Relaxed structures: In5AlGa2PAs7

Biaxial strain was applied to In5AlGa2PAs7 in the (100) plane. Positive strain is tensile. Indices refer to the conventional cell of the ordered crystal (Pm). The atoms and the rest of the lattice relaxed, so that the only stress is the imposed one.

In5AlGa2PAs7 (Pm), relaxed in HSE06 (VASP):
{"group": "Pm", "cell": {"a": 8.355, "b": 4.181, "c": 11.86, "beta": 90.01}, "sites": [["Al", "1b", 0.7472, 0.5, 0.1237], ["As", "1a", 0.2418, 0, 0.0086], ["As", "1a", 0.2512, 0, 0.4958], ["As", "1a", 0.7491, 0, 0.4957], ["As", "1a", 0.7586, 0, 0.0101], ["As", "1b", 0.0001, 0.5, 0.7689], ["As", "1b", 0.5003, 0.5, 0.754], ["As", "1b", 0.9992, 0.5, 0.2352], ["Ga", "1a", 0.9996, 0, 0.887], ["Ga", "1b", 0.2517, 0.5, 0.1234], ["In", "1a", 0.0003, 0, 0.3664], ["In", "1a", 0.5, 0, 0.3596], ["In", "1a", 0.5008, 0, 0.8835], ["In", "1b", 0.2457, 0.5, 0.6284], ["In", "1b", 0.7546, 0.5, 0.6282], ["P", "1b", 0.4999, 0.5, 0.2315]]}

In5AlGa2PAs7 (Pm), relaxed in PBEsol (VASP):
{"group": "Pm", "cell": {"a": 8.349, "b": 4.172, "c": 11.829, "beta": 90.01}, "sites": [["Al", "1b", 0.7466, 0.5, 0.1239], ["As", "1a", 0.2417, 0, 0.0089], ["As", "1a", 0.2513, 0, 0.4957], ["As", "1a", 0.7489, 0, 0.4953], ["As", "1a", 0.759, 0, 0.01], ["As", "1b", 0.0001, 0.5, 0.7698], ["As", "1b", 0.5003, 0.5, 0.7536], ["As", "1b", 0.9999, 0.5, 0.2345], ["Ga", "1a", 0.9999, 0, 0.8873], ["Ga", "1b", 0.2523, 0.5, 0.1235], ["In", "1a", 0.0004, 0, 0.3663], ["In", "1a", 0.4997, 0, 0.3591], ["In", "1a", 0.5007, 0, 0.8838], ["In", "1b", 0.245, 0.5, 0.6287], ["In", "1b", 0.7553, 0.5, 0.6284], ["P", "1b", 0.4991, 0.5, 0.2311]]}

In5AlGa2PAs7 (Pm), relaxed in r2SCAN (VASP):
{"group": "Pm", "cell": {"a": 8.359, "b": 4.181, "c": 11.861, "beta": 90.02}, "sites": [["Al", "1b", 0.7473, 0.5, 0.1233], ["As", "1a", 0.2414, 0, 0.009], ["As", "1a", 0.2513, 0, 0.4957], ["As", "1a", 0.7491, 0, 0.4955], ["As", "1a", 0.7591, 0, 0.0102], ["As", "1b", 0.0002, 0.5, 0.7698], ["As", "1b", 0.5003, 0.5, 0.754], ["As", "1b", 0.9992, 0.5, 0.2346], ["Ga", "1a", 0.9997, 0, 0.8873], ["Ga", "1b", 0.2514, 0.5, 0.1235], ["In", "1a", 0.0004, 0, 0.3662], ["In", "1a", 0.4998, 0, 0.3592], ["In", "1a", 0.5007, 0, 0.8838], ["In", "1b", 0.2454, 0.5, 0.6287], ["In", "1b", 0.7549, 0.5, 0.6284], ["P", "1b", 0.4999, 0.5, 0.2306]]}

In5AlGa2PAs7 (Pm), -1.5% biaxial strain in the (100) plane, relaxed in HSE06 (VASP):
{"group": "Pm", "cell": {"a": 8.438, "b": 4.118, "c": 11.683, "beta": 90.01}, "sites": [["Al", "1b", 0.7473, 0.5, 0.1245], ["As", "1a", 0.2415, 0, 0.0079], ["As", "1a", 0.2511, 0, 0.4947], ["As", "1a", 0.7488, 0, 0.4945], ["As", "1a", 0.759, 0, 0.0094], ["As", "1b", 0.0002, 0.5, 0.7684], ["As", "1b", 0.5004, 0.5, 0.7531], ["As", "1b", 0.9994, 0.5, 0.2338], ["Ga", "1a", 0.9996, 0, 0.8877], ["Ga", "1b", 0.2517, 0.5, 0.1241], ["In", "1a", 0.0001, 0, 0.3674], ["In", "1a", 0.4997, 0, 0.3603], ["In", "1a", 0.5009, 0, 0.8852], ["In", "1b", 0.2459, 0.5, 0.6296], ["In", "1b", 0.7547, 0.5, 0.6294], ["P", "1b", 0.4998, 0.5, 0.2301]]}

In5AlGa2PAs7 (Pm), -1.5% biaxial strain in the (100) plane, relaxed in PBEsol (VASP):
{"group": "Pm", "cell": {"a": 8.436, "b": 4.109, "c": 11.651, "beta": 90.03}, "sites": [["Al", "1b", 0.7465, 0.5, 0.125], ["As", "1a", 0.2415, 0, 0.0079], ["As", "1a", 0.2513, 0, 0.4947], ["As", "1a", 0.749, 0, 0.494], ["As", "1a", 0.7594, 0, 0.0094], ["As", "1b", 0, 0.5, 0.2329], ["As", "1b", 0, 0.5, 0.769], ["As", "1b", 0.5003, 0.5, 0.7528], ["Ga", "1a", 0.9997, 0, 0.8881], ["Ga", "1b", 0.2522, 0.5, 0.1241], ["In", "1a", 0.0006, 0, 0.3672], ["In", "1a", 0.4995, 0, 0.36], ["In", "1a", 0.501, 0, 0.8856], ["In", "1b", 0.2452, 0.5, 0.63], ["In", "1b", 0.7549, 0.5, 0.6295], ["P", "1b", 0.4988, 0.5, 0.2298]]}

In5AlGa2PAs7 (Pm), -1.5% biaxial strain in the (100) plane, relaxed in r2SCAN (VASP):
{"group": "Pm", "cell": {"a": 8.444, "b": 4.118, "c": 11.683, "beta": 90.02}, "sites": [["Al", "1b", 0.7472, 0.5, 0.1243], ["As", "1a", 0.2412, 0, 0.0081], ["As", "1a", 0.2512, 0, 0.4947], ["As", "1a", 0.749, 0, 0.4943], ["As", "1a", 0.7594, 0, 0.0096], ["As", "1b", 0.0002, 0.5, 0.7693], ["As", "1b", 0.5004, 0.5, 0.753], ["As", "1b", 0.9994, 0.5, 0.2331], ["Ga", "1a", 0.9996, 0, 0.8883], ["Ga", "1b", 0.2514, 0.5, 0.124], ["In", "1a", 0.0004, 0, 0.3671], ["In", "1a", 0.4996, 0, 0.3599], ["In", "1a", 0.5009, 0, 0.8854], ["In", "1b", 0.2455, 0.5, 0.6299], ["In", "1b", 0.755, 0.5, 0.6296], ["P", "1b", 0.4997, 0.5, 0.2293]]}

In5AlGa2PAs7 (Pm), -3% biaxial strain in the (100) plane, relaxed in HSE06 (VASP):
{"group": "Pm", "cell": {"a": 8.531, "b": 4.056, "c": 11.505, "beta": 90.01}, "sites": [["Al", "1b", 0.7471, 0.5, 0.1256], ["As", "1a", 0.2412, 0, 0.0068], ["As", "1a", 0.2513, 0, 0.4934], ["As", "1a", 0.749, 0, 0.4932], ["As", "1a", 0.7594, 0, 0.0086], ["As", "1b", 0, 0.5, 0.7675], ["As", "1b", 0.5003, 0.5, 0.7521], ["As", "1b", 0.9994, 0.5, 0.2321], ["Ga", "1a", 0.9995, 0, 0.8885], ["Ga", "1b", 0.2516, 0.5, 0.1248], ["In", "1a", 0.0004, 0, 0.3685], ["In", "1a", 0.4999, 0, 0.3611], ["In", "1a", 0.501, 0, 0.8873], ["In", "1b", 0.2458, 0.5, 0.6311], ["In", "1b", 0.7543, 0.5, 0.6308], ["P", "1b", 0.4996, 0.5, 0.2285]]}

In5AlGa2PAs7 (Pm), -3% biaxial strain in the (100) plane, relaxed in PBEsol (VASP):
{"group": "Pm", "cell": {"a": 8.539, "b": 4.047, "c": 11.474, "beta": 90.02}, "sites": [["Al", "1b", 0.7462, 0.5, 0.1264], ["As", "1a", 0.2413, 0, 0.0068], ["As", "1a", 0.2512, 0, 0.4933], ["As", "1a", 0.7491, 0, 0.4925], ["As", "1a", 0.7597, 0, 0.0086], ["As", "1b", 0.0001, 0.5, 0.2309], ["As", "1b", 0.5003, 0.5, 0.7515], ["As", "1b", 0, 0.5, 0.7682], ["Ga", "1a", 0.9996, 0, 0.8892], ["Ga", "1b", 0.2523, 0.5, 0.125], ["In", "1a", 0.0007, 0, 0.3682], ["In", "1a", 0.4995, 0, 0.361], ["In", "1a", 0.5012, 0, 0.8877], ["In", "1b", 0.2453, 0.5, 0.6317], ["In", "1b", 0.7549, 0.5, 0.631], ["P", "1b", 0.4986, 0.5, 0.2281]]}

In5AlGa2PAs7 (Pm), -3% biaxial strain in the (100) plane, relaxed in r2SCAN (VASP):
{"group": "Pm", "cell": {"a": 8.54, "b": 4.055, "c": 11.505, "beta": 90.02}, "sites": [["Al", "1b", 0.747, 0.5, 0.1255], ["As", "1a", 0.2411, 0, 0.007], ["As", "1a", 0.2512, 0, 0.4934], ["As", "1a", 0.7491, 0, 0.4929], ["As", "1a", 0.7597, 0, 0.0088], ["As", "1b", 0.0001, 0.5, 0.7686], ["As", "1b", 0.5003, 0.5, 0.7518], ["As", "1b", 0.9993, 0.5, 0.2313], ["Ga", "1a", 0.9996, 0, 0.8894], ["Ga", "1b", 0.2513, 0.5, 0.1248], ["In", "1a", 0.0006, 0, 0.3682], ["In", "1a", 0.4997, 0, 0.3609], ["In", "1a", 0.5011, 0, 0.8873], ["In", "1b", 0.2454, 0.5, 0.6314], ["In", "1b", 0.7549, 0.5, 0.631], ["P", "1b", 0.4994, 0.5, 0.2277]]}

In5AlGa2PAs7 (Pm), -4.5% biaxial strain in the (100) plane, relaxed in HSE06 (VASP):
{"group": "Pm", "cell": {"a": 8.625, "b": 3.993, "c": 11.327, "beta": 90.01}, "sites": [["Al", "1b", 0.747, 0.5, 0.127], ["As", "1a", 0.2411, 0, 0.0056], ["As", "1a", 0.2513, 0, 0.492], ["As", "1a", 0.749, 0, 0.4916], ["As", "1a", 0.7597, 0, 0.0077], ["As", "1b", 0.5003, 0.5, 0.7508], ["As", "1b", 0.9995, 0.5, 0.2301], ["As", "1b", 0.9999, 0.5, 0.7666], ["Ga", "1a", 0.9995, 0, 0.8897], ["Ga", "1b", 0.2517, 0.5, 0.1258], ["In", "1a", 0.0004, 0, 0.3696], ["In", "1a", 0.4998, 0, 0.3622], ["In", "1a", 0.5013, 0, 0.8894], ["In", "1b", 0.2459, 0.5, 0.6327], ["In", "1b", 0.7542, 0.5, 0.6323], ["P", "1b", 0.4994, 0.5, 0.2269]]}

In5AlGa2PAs7 (Pm), -4.5% biaxial strain in the (100) plane, relaxed in PBEsol (VASP):
{"group": "Pm", "cell": {"a": 8.658, "b": 3.984, "c": 11.296, "beta": 90.02}, "sites": [["Al", "1b", 0.7459, 0.5, 0.1282], ["As", "1a", 0.2412, 0, 0.0055], ["As", "1a", 0.2511, 0, 0.4917], ["As", "1a", 0.7492, 0, 0.4905], ["As", "1a", 0.76, 0, 0.0077], ["As", "1b", 0.0002, 0.5, 0.2283], ["As", "1b", 0.5004, 0.5, 0.7501], ["As", "1b", 0.9998, 0.5, 0.7672], ["Ga", "1a", 0.9996, 0, 0.8908], ["Ga", "1b", 0.2524, 0.5, 0.1261], ["In", "1a", 0.0008, 0, 0.3694], ["In", "1a", 0.4994, 0, 0.3622], ["In", "1a", 0.5016, 0, 0.8902], ["In", "1b", 0.2453, 0.5, 0.6336], ["In", "1b", 0.7548, 0.5, 0.6327], ["P", "1b", 0.4983, 0.5, 0.2261]]}

In5AlGa2PAs7 (Pm), -4.5% biaxial strain in the (100) plane, relaxed in r2SCAN (VASP):
{"group": "Pm", "cell": {"a": 8.648, "b": 3.992, "c": 11.327, "beta": 90.02}, "sites": [["Al", "1b", 0.7469, 0.5, 0.127], ["As", "1a", 0.2409, 0, 0.0058], ["As", "1a", 0.2511, 0, 0.4919], ["As", "1a", 0.7492, 0, 0.4912], ["As", "1a", 0.7599, 0, 0.0079], ["As", "1b", 0.5002, 0.5, 0.7504], ["As", "1b", 0.9996, 0.5, 0.2291], ["As", "1b", 0.9999, 0.5, 0.7676], ["Ga", "1a", 0.9995, 0, 0.8906], ["Ga", "1b", 0.2518, 0.5, 0.1257], ["In", "1a", 0.0006, 0, 0.3693], ["In", "1a", 0.4996, 0, 0.3621], ["In", "1a", 0.5013, 0, 0.8895], ["In", "1b", 0.2454, 0.5, 0.6332], ["In", "1b", 0.7546, 0.5, 0.6326], ["P", "1b", 0.4993, 0.5, 0.226]]}

In5AlGa2PAs7 (Pm), -4.5% biaxial strain in the (100) plane, other dimensions held, relaxed in HSE06 (VASP):
{"group": "Pm", "cell": {"a": 8.356, "b": 3.993, "c": 11.327, "beta": 90.01}, "sites": [["Al", "1b", 0.7466, 0.5, 0.1258], ["As", "1a", 0.241, 0, 0.0069], ["As", "1a", 0.2519, 0, 0.4935], ["As", "1a", 0.7489, 0, 0.4929], ["As", "1a", 0.76, 0, 0.009], ["As", "1b", 0.5003, 0.5, 0.7519], ["As", "1b", 0.9993, 0.5, 0.2313], ["As", "1b", 0.9998, 0.5, 0.7684], ["Ga", "1a", 0.9996, 0, 0.8888], ["Ga", "1b", 0.2516, 0.5, 0.1247], ["In", "1a", 0.0008, 0, 0.3682], ["In", "1a", 0.5, 0, 0.3606], ["In", "1a", 0.5013, 0, 0.8877], ["In", "1b", 0.2448, 0.5, 0.6314], ["In", "1b", 0.7551, 0.5, 0.6308], ["P", "1b", 0.4991, 0.5, 0.2279]]}

In5AlGa2PAs7 (Pm), -4.5% biaxial strain in the (100) plane, other dimensions held, relaxed in PBEsol (VASP):
{"group": "Pm", "cell": {"a": 8.349, "b": 3.984, "c": 11.296, "beta": 90.01}, "sites": [["Al", "1b", 0.7456, 0.5, 0.1266], ["As", "1a", 0.2413, 0, 0.0069], ["As", "1a", 0.2516, 0, 0.4936], ["As", "1a", 0.7491, 0, 0.4923], ["As", "1a", 0.7603, 0, 0.0092], ["As", "1b", 0.5004, 0.5, 0.7513], ["As", "1b", 0.9996, 0.5, 0.7693], ["As", "1b", 0, 0.5, 0.23], ["Ga", "1a", 0.9997, 0, 0.8896], ["Ga", "1b", 0.2522, 0.5, 0.1247], ["In", "1a", 0.0012, 0, 0.3676], ["In", "1a", 0.4995, 0, 0.3606], ["In", "1a", 0.5018, 0, 0.8878], ["In", "1b", 0.244, 0.5, 0.6319], ["In", "1b", 0.7559, 0.5, 0.6308], ["P", "1b", 0.4978, 0.5, 0.2277]]}

In5AlGa2PAs7 (Pm), -4.5% biaxial strain in the (100) plane, other dimensions held, relaxed in r2SCAN (VASP):
{"group": "Pm", "cell": {"a": 8.358, "b": 3.992, "c": 11.327, "beta": 90.02}, "sites": [["Al", "1b", 0.7466, 0.5, 0.1257], ["As", "1a", 0.2408, 0, 0.0071], ["As", "1a", 0.2517, 0, 0.4936], ["As", "1a", 0.7491, 0, 0.4927], ["As", "1a", 0.7602, 0, 0.0093], ["As", "1b", 0.5004, 0.5, 0.7517], ["As", "1b", 0.9995, 0.5, 0.2305], ["As", "1b", 0.9997, 0.5, 0.7694], ["Ga", "1a", 0.9995, 0, 0.8895], ["Ga", "1b", 0.2516, 0.5, 0.1247], ["In", "1a", 0.001, 0, 0.3678], ["In", "1a", 0.4997, 0, 0.3605], ["In", "1a", 0.5014, 0, 0.8877], ["In", "1b", 0.2443, 0.5, 0.6317], ["In", "1b", 0.7556, 0.5, 0.6309], ["P", "1b", 0.4989, 0.5, 0.2273]]}
